Orthorhombic V2HfMoS8 from first principles

This crystal was modelled from V2HfMoO8 (Cmmm; itself made from VO2 by substitution) by replacing O by S.

How was it computed?
PBE: plane-wave DFT (VASP), gave the structure
SCAN: meta-GGA DFT (VASP), at the PBE geometry

Computing times, on virtual CPUs of a shared server
Method | k-points | One run
PBE (VASP) | 6×6×4 | 3.1 min on 12 CPUs
SCAN (VASP) | 6×6×4 | 5.8 min on 12 CPUs
One run is the wall time to compute the 12-atom cell from scratch, at fixed geometry with those k-points, plus any analysis of its bands, orbitals and charges, which differs between methods.

The density of states is a broadened average over interpolated bands, and can be 20% or more from the value at the Fermi level itself. The formation energy's elemental references include the S8 molecule. The spins were started parallel, and another order may lie lower.

Where are the atoms?
The crystal is orthorhombic (Cmmm). Its primitive cell in POSCAR format:
V2HfMoS8
1.0
4.1225 -4.1665 0
4.1225 4.1665 0
0 0 6.74
S V Mo Hf
8 2 1 1
Direct
0.7102 0.2898 0.7608
0.2898 0.7102 0.7608
0.7962 0.7962 0
0.2038 0.2038 0
0.7102 0.2898 0.2392
0.2898 0.7102 0.2392
0.8145 0.8145 0.5
0.1855 0.1855 0.5
0 0 0.7709
0 0 0.2291
0.5 0.5 0
0.5 0.5 0.5

What does the calculation predict?
Formation energy (eV/atom): PBE gives −0.810
Spin moment per atom (μB): PBE gives 0.18, SCAN gives 0.31
Volume per atom (Å³): PBE gives 19.30
Density of states within 0.4 eV of E_F (states/eV per atom): PBE gives 0.64, SCAN gives 0.43

It has no band gap in PBE, and the states at the Fermi level are mainly V d, Mo d and S p.